Crystal record: Ti2STe3 (P3m1)

This crystal was modelled from Mo2STe3 (P3m1; itself made from MoTe2 by substitution) by replacing Mo by Ti.

rev-vdW-DF2: plane-wave DFT (VASP), gave the structure

Computing times, on virtual CPUs of a shared server
Method | k-points | One run
rev-vdW-DF2 (VASP) | 12×12×3 | 3.3 min on 1 CPU
One run is the wall time to compute the 6-atom cell from scratch, at fixed geometry with those k-points, plus any analysis of its bands, orbitals and charges, which differs between methods.

The density of states is a broadened average over interpolated bands, and can be 20% or more from the value at the Fermi level itself. The orbitals' densities at the program's own Fermi level add up to more than the rev-vdW-DF2 density of states. Two such values in three are over 10% too low, and some by half. The formation energy's elemental references include the S8 molecule.

The crystal is trigonal (P3m1). Its primitive cell in POSCAR format:
Ti2STe3
1.0
3.6156 0 0
-1.8078 3.1312 0
0 0 13.3564
S Ti Te
1 2 3
Direct
0 0 0.1309
0.6667 0.3333 0.225
0 0 0.7581
0.6667 0.3333 0.6218
0 0 0.3696
0.6667 0.3333 0.8947

Formation energy (eV/atom): rev-vdW-DF2 gives −0.784
Volume per atom (Å³): rev-vdW-DF2 gives 25.20
Density of states at E_F (states/eV per atom): rev-vdW-DF2 gives 0.44

It has no band gap in rev-vdW-DF2, and the states at the Fermi level are mainly Ti d and Te p.